Computed properties of Zr2VCoCu2 (C2/m)

This crystal was built from Zr2VCo3 (R-3m) by replacing 66.7% of the Co by Cu in an ordered pattern.

Method
The geometry is from r2SCAN (our DFT code, 500 eV cutoff) under symmetry constraints. Single-point runs followed with PBEsol+SOC (VASP). Values from PBEsol (our DFT code) and the machine-learned potential PET-OMat-S follow a separate relaxation.

Computing times, on virtual CPUs of a shared AMD EPYC server
Method | k-points | One run
r2SCAN (our DFT code) | 10×10×10 | 2.7 min on 1 CPU
PBEsol (our DFT code) | 10×10×10 | 85 s on 1 CPU
PBEsol+SOC (VASP) | 10×10×10 | not given
MVS (VASP) | 10×10×10 | not given
PET-OMat-S | n/a | under 1 s on 1 CPU
One run is the wall time to compute the 6-atom cell from scratch, at fixed geometry with those k-points, plus any analysis of its bands, orbitals and charges, which differs between methods.

The properties listed below are for a state with no moment on Co. The density of states is a broadened average over interpolated bands, and can be 20% or more from the value at the Fermi level itself.

Properties
Property | Method and value
Formation energy (eV/atom) | r2SCAN gives −0.077, PBEsol gives −0.138, PET-OMat-S gives −0.097
Volume per atom (Å³) | r2SCAN gives 14.90, PBEsol gives 14.55, PET-OMat-S gives 15.10
Bulk modulus (GPa) | r2SCAN gives 156, PBEsol gives 161, PET-OMat-S gives 130
Density of states within 0.4 eV of E_F (states/eV per atom) | r2SCAN gives 1.00, PBEsol gives 1.08, PBEsol+SOC gives 1.12
Shear modulus (GPa) | r2SCAN gives 62, PBEsol gives 64, PET-OMat-S gives 49
Debye temperature from elasticity (K) | r2SCAN gives 383, PBEsol gives 388, PET-OMat-S gives 341

It has no band gap in r2SCAN, and the states at the Fermi level are mainly Zr d and V d.

Stability
At 0 K, PBEsol finds no imaginary vibration at the zone centre. Its r2SCAN energy of mixing from Zr2VCo3 and Zr2VCu3 in the R-3m structure is +42 meV/atom.

Structure
The crystal is monoclinic (C2/m). Its primitive cell in extended XYZ format, in Å:
6
Lattice="2.6183 1.4381 4.075 -2.4156 1.3946 3.9579 0.0638 -2.9866 4.075" pbc="T T T"
V 0 0 0
Cu 0.032 -1.493 2.037
Cu 1.309 0.719 2.037
Co -1.208 0.697 1.979
Zr 0.057 -0.033 4.484
Zr 0.209 -0.121 7.624